Relaxed structures: Sc4AuCu2Ga

In Sc4AuCu2Ga, one Au atom in 4 was replaced by Zn, Ag or Pt. All runs used one cell of 32 atoms, in which the atoms and the lattice relaxed.

Zn substituting for Au in Sc4AuCu2Ga (R-3m), 1 in 4, relaxed in r2SCAN:
{"group": "R-3m", "cell": {"a": 9.335, "c": 22.881}, "sites": [["Au", "9e", 0, 0.5, 0], ["Cu", "6c", 0, 0, 0.2466], ["Cu", "18h", 0.0059, 0.5029, 0.7513], ["Ga", "3b", 0, 0, 0.5], ["Ga", "9d", 0, 0.5, 0.5], ["Sc", "6c", 0, 0, 0.1243], ["Sc", "6c", 0, 0, 0.3751], ["Sc", "18h", 0.0005, 0.5002, 0.1251], ["Sc", "18h", 0.0013, 0.5006, 0.6252], ["Zn", "3a", 0, 0, 0]]}

Zn substituting for Au in Sc4AuCu2Ga (R-3m), 1 in 4, relaxed in PBEsol:
{"group": "R-3m", "cell": {"a": 9.256, "c": 22.699}, "sites": [["Au", "9e", 0, 0.5, 0], ["Cu", "6c", 0, 0, 0.2465], ["Cu", "18h", 0.0052, 0.5026, 0.7517], ["Ga", "3b", 0, 0, 0.5], ["Ga", "9d", 0, 0.5, 0.5], ["Sc", "6c", 0, 0, 0.1244], ["Sc", "6c", 0, 0, 0.3752], ["Sc", "18h", 0.0003, 0.5001, 0.1252], ["Sc", "18h", 0.0015, 0.5008, 0.6251], ["Zn", "3a", 0, 0, 0]]}

Zn substituting for Au in Sc4AuCu2Ga (R-3m), 1 in 4, relaxed in r2SCAN+SOC:
{"group": "R-3m", "cell": {"a": 9.329, "c": 22.863}, "sites": [["Au", "9e", 0, 0.5, 0], ["Cu", "6c", 0, 0, 0.2461], ["Cu", "18h", 0.0066, 0.5033, 0.7516], ["Ga", "3b", 0, 0, 0.5], ["Ga", "9d", 0, 0.5, 0.5], ["Sc", "6c", 0, 0, 0.1243], ["Sc", "6c", 0, 0, 0.3749], ["Sc", "18h", 0.0006, 0.5003, 0.6254], ["Sc", "18h", 0.0006, 0.5003, 0.1248], ["Zn", "3a", 0, 0, 0]]}

Zn substituting for Au in Sc4AuCu2Ga (R-3m), 1 in 4, relaxed in HSE06:
{"group": "R-3m", "cell": {"a": 9.389, "c": 23.012}, "sites": [["Au", "9e", 0, 0.5, 0], ["Cu", "6c", 0, 0, 0.2477], ["Cu", "18h", 0.0044, 0.5022, 0.7504], ["Ga", "3b", 0, 0, 0.5], ["Ga", "9d", 0, 0.5, 0.5], ["Sc", "6c", 0, 0, 0.1244], ["Sc", "6c", 0, 0, 0.375], ["Sc", "18h", 0.0004, 0.5002, 0.6254], ["Sc", "18h", 0.0009, 0.5005, 0.1248], ["Zn", "3a", 0, 0, 0]]}

Ag substituting for Au in Sc4AuCu2Ga (R-3m), 1 in 4, relaxed in r2SCAN:
{"group": "R-3m", "cell": {"a": 9.346, "c": 22.947}, "sites": [["Ag", "3a", 0, 0, 0], ["Au", "9e", 0, 0.5, 0], ["Cu", "6c", 0, 0, 0.2464], ["Cu", "18h", 0.0038, 0.5019, 0.7522], ["Ga", "3b", 0, 0, 0.5], ["Ga", "9d", 0, 0.5, 0.5], ["Sc", "6c", 0, 0, 0.1257], ["Sc", "6c", 0, 0, 0.3755], ["Sc", "18h", 0.0009, 0.5005, 0.1252], ["Sc", "18h", 0.0026, 0.5013, 0.3753]]}

Ag substituting for Au in Sc4AuCu2Ga (R-3m), 1 in 4, relaxed in PBEsol:
{"group": "R-3m", "cell": {"a": 9.265, "c": 22.77}, "sites": [["Ag", "3a", 0, 0, 0], ["Au", "9e", 0, 0.5, 0], ["Cu", "6c", 0, 0, 0.2461], ["Cu", "18h", 0.003, 0.5015, 0.7527], ["Ga", "3b", 0, 0, 0.5], ["Ga", "9d", 0, 0.5, 0.5], ["Sc", "6c", 0, 0, 0.1257], ["Sc", "6c", 0, 0, 0.3755], ["Sc", "18h", 0.0008, 0.5004, 0.1253], ["Sc", "18h", 0.0023, 0.5012, 0.3754]]}

Ag substituting for Au in Sc4AuCu2Ga (R-3m), 1 in 4, relaxed in r2SCAN+SOC:
{"group": "R-3m", "cell": {"a": 9.341, "c": 22.929}, "sites": [["Ag", "3a", 0, 0, 0], ["Au", "9e", 0, 0.5, 0], ["Cu", "6c", 0, 0, 0.2458], ["Cu", "18h", 0.0046, 0.5023, 0.7525], ["Ga", "3b", 0, 0, 0.5], ["Ga", "9d", 0, 0.5, 0.5], ["Sc", "6c", 0, 0, 0.1255], ["Sc", "6c", 0, 0, 0.3753], ["Sc", "18h", 0.0011, 0.5006, 0.1249], ["Sc", "18h", 0.0031, 0.5016, 0.3751]]}

Ag substituting for Au in Sc4AuCu2Ga (R-3m), 1 in 4, relaxed in HSE06:
{"group": "R-3m", "cell": {"a": 9.402, "c": 23.065}, "sites": [["Ag", "3a", 0, 0, 0], ["Au", "9e", 0, 0.5, 0], ["Cu", "6c", 0, 0, 0.2477], ["Cu", "18h", 0.0029, 0.5015, 0.7513], ["Ga", "3b", 0, 0, 0.5], ["Ga", "9d", 0, 0.5, 0.5], ["Sc", "6c", 0, 0, 0.1257], ["Sc", "6c", 0, 0, 0.3752], ["Sc", "18h", 0.0011, 0.5005, 0.125], ["Sc", "18h", 0.0029, 0.5014, 0.375]]}

Pt substituting for Au in Sc4AuCu2Ga (R-3m), 1 in 4, relaxed in r2SCAN:
{"group": "R-3m", "cell": {"a": 9.32, "c": 22.888}, "sites": [["Au", "9e", 0, 0.5, 0], ["Cu", "6c", 0, 0, 0.2466], ["Cu", "18h", 0.0013, 0.5006, 0.2462], ["Ga", "3b", 0, 0, 0.5], ["Ga", "9d", 0, 0.5, 0.5], ["Pt", "3a", 0, 0, 0], ["Sc", "6c", 0, 0, 0.1232], ["Sc", "6c", 0, 0, 0.3746], ["Sc", "18h", 0.0011, 0.5006, 0.8752], ["Sc", "18h", 0.0056, 0.5028, 0.6256]]}

Pt substituting for Au in Sc4AuCu2Ga (R-3m), 1 in 4, relaxed in PBEsol:
{"group": "R-3m", "cell": {"a": 9.24, "c": 22.713}, "sites": [["Au", "9e", 0, 0.5, 0], ["Cu", "6c", 0, 0, 0.2464], ["Cu", "18h", 0.0016, 0.5008, 0.2458], ["Ga", "3b", 0, 0, 0.5], ["Ga", "9d", 0, 0.5, 0.5], ["Pt", "3a", 0, 0, 0], ["Sc", "6c", 0, 0, 0.1233], ["Sc", "6c", 0, 0, 0.3748], ["Sc", "18h", 0.0012, 0.5006, 0.8751], ["Sc", "18h", 0.0057, 0.5028, 0.6254]]}

Pt substituting for Au in Sc4AuCu2Ga (R-3m), 1 in 4, relaxed in r2SCAN+SOC:
{"group": "R-3m", "cell": {"a": 9.315, "c": 22.862}, "sites": [["Au", "9e", 0, 0.5, 0], ["Cu", "6c", 0, 0, 0.2461], ["Cu", "18h", 0.001, 0.5005, 0.2458], ["Ga", "3b", 0, 0, 0.5], ["Ga", "9d", 0, 0.5, 0.5], ["Pt", "3a", 0, 0, 0], ["Sc", "6c", 0, 0, 0.1229], ["Sc", "6c", 0, 0, 0.3744], ["Sc", "18h", 0.001, 0.5005, 0.8755], ["Sc", "18h", 0.0053, 0.5027, 0.6258]]}

Pt substituting for Au in Sc4AuCu2Ga (R-3m), 1 in 4, relaxed in HSE06:
{"group": "R-3m", "cell": {"a": 9.375, "c": 22.985}, "sites": [["Au", "9e", 0, 0.5, 0], ["Cu", "6c", 0, 0, 0.248], ["Cu", "18h", 0.0009, 0.5004, 0.2477], ["Ga", "3b", 0, 0, 0.5], ["Ga", "9d", 0, 0.5, 0.5], ["Pt", "3a", 0, 0, 0], ["Sc", "6c", 0, 0, 0.1228], ["Sc", "6c", 0, 0, 0.3743], ["Sc", "18h", 0.0009, 0.5004, 0.8754], ["Sc", "18h", 0.0058, 0.5029, 0.6259]]}
